Relaxed structures: Ga6Se5S

Sheets with different numbers of layers were taken from layered Ga6Se5S, stacked as in the bulk. Each sheet stands free in vacuum, and its atoms and in-plane lattice relaxed.

Ga6Se5S (Cm), relaxed in r2SCAN+D3(BJ):
{"group": "Cm", "cell": {"a": 19.293, "b": 3.727, "c": 9.085, "beta": 117.89}, "sites": [["Ga", "2a", 0.0341, 0, 0.9137], ["Ga", "2a", 0.1337, 0.5, 0.4181], ["Ga", "2a", 0.2028, 0.5, 0.2527], ["Ga", "2a", 0.2994, 0, 0.7511], ["Ga", "2a", 0.3648, 0, 0.5781], ["Ga", "2a", 0.4668, 0.5, 0.0824], ["S", "2a", 0.2844, 0, 0.2894], ["Se", "2a", 0.1234, 0.5, 0.9481], ["Se", "2a", 0.1559, 0, 0.6096], ["Se", "2a", 0.3234, 0.5, 0.9437], ["Se", "2a", 0.4532, 0.5, 0.6085], ["Se", "2a", 0.4902, 0, 0.2744]]}

Ga6Se5S (Cm), relaxed in rVV10:
{"group": "Cm", "cell": {"a": 19.379, "b": 3.817, "c": 9.101, "beta": 116.45}, "sites": [["Ga", "2a", 0.0349, 0, 0.9116], ["Ga", "2a", 0.1329, 0.5, 0.42], ["Ga", "2a", 0.2037, 0.5, 0.2507], ["Ga", "2a", 0.2987, 0, 0.7534], ["Ga", "2a", 0.3655, 0, 0.5759], ["Ga", "2a", 0.466, 0.5, 0.0844], ["S", "2a", 0.2858, 0, 0.2862], ["Se", "2a", 0.1251, 0.5, 0.9439], ["Se", "2a", 0.1544, 0, 0.6134], ["Se", "2a", 0.3218, 0.5, 0.9481], ["Se", "2a", 0.4546, 0.5, 0.604], ["Se", "2a", 0.4886, 0, 0.2783]]}

A sheet of Ga6Se5S (Cm), 1 layer, relaxed in r2SCAN+D3(BJ):
12
Lattice="3.7304 0 0 -1.8652 9.6656 0 0 0 17.8701" pbc="T T F"
Se 0 4.295 6.533
Se 1.865 1.07 6.569
Se 1.865 7.522 6.555
Ga 1.865 3.233 7.712
Ga 0 6.439 7.715
Ga -1.865 9.664 7.74
Ga 1.865 3.262 10.145
Ga 0 6.403 10.146
Ga -1.865 9.664 10.173
S 0 4.295 11.158
Se 1.865 1.106 11.328
Se 1.865 7.482 11.323

A sheet of Ga6Se5S (Cm), 1 layer, relaxed in rVV10:
12
Lattice="3.8115 0 0 -1.9057 9.8696 0 0 0 17.8701" pbc="T T F"
Se 1.906 1.092 6.522
Se 0 4.386 6.484
Se 1.906 7.681 6.508
Ga 1.906 3.302 7.688
Ga 0 6.576 7.694
Ga -1.906 9.868 7.72
Ga 1.906 3.331 10.166
Ga 0 6.537 10.17
Ga -1.906 9.868 10.198
S 0 4.386 11.194
Se 1.906 1.131 11.379
Se 1.906 7.638 11.373

A sheet of Ga6Se5S (Cm), 2 layers, relaxed in r2SCAN+D3(BJ):
24
Lattice="3.7323 0 0 -1.8661 9.6698 0 0 0 25.8397" pbc="T T F"
Se 0 4.296 6.524
Se 1.866 7.524 6.546
Se 1.866 1.075 6.561
Ga 1.866 3.238 7.706
Ga 0 6.44 7.705
Ga 1.866 9.668 7.725
Ga 1.866 3.268 10.14
Ga 0 6.403 10.136
Ga 1.866 9.667 10.155
S 0 4.298 11.156
Se 1.866 1.105 11.306
Se 1.866 7.486 11.303
Se 0 0.005 14.524
Se 1.866 3.24 14.532
Se 0 6.447 14.554
Ga 0 2.157 15.69
Ga 1.866 5.377 15.722
Ga 0 8.609 15.696
Ga 0 2.118 18.122
Ga 0 8.641 18.127
Ga 1.866 5.377 18.154
S 0 0.009 19.134
Se 1.866 3.194 19.3
Se 0 6.485 19.309

A sheet of Ga6Se5S (Cm), 2 layers, relaxed in rVV10:
24
Lattice="3.8177 0 0 -1.9088 9.8848 0 0 0 25.8397" pbc="T T F"
Se 1.909 1.099 6.525
Se 0 4.391 6.487
Se 1.909 7.69 6.51
Ga 1.909 3.311 7.693
Ga 0 6.583 7.694
Ga 1.909 9.883 7.713
Ga 1.909 3.341 10.173
Ga 0 6.543 10.17
Ga 1.909 9.882 10.188
S 0 4.394 11.205
Se 1.909 1.13 11.367
Se 1.909 7.65 11.364
Se 0 0.004 14.468
Se 1.909 3.314 14.471
Se 0 6.589 14.497
Ga 0 2.208 15.657
Ga 1.909 5.496 15.692
Ga 0 8.8 15.664
Ga 0 2.164 18.134
Ga 0 8.833 18.14
Ga 1.909 5.497 18.17
S 0 0.01 19.158
Se 1.909 3.262 19.338
Se 0 6.63 19.35
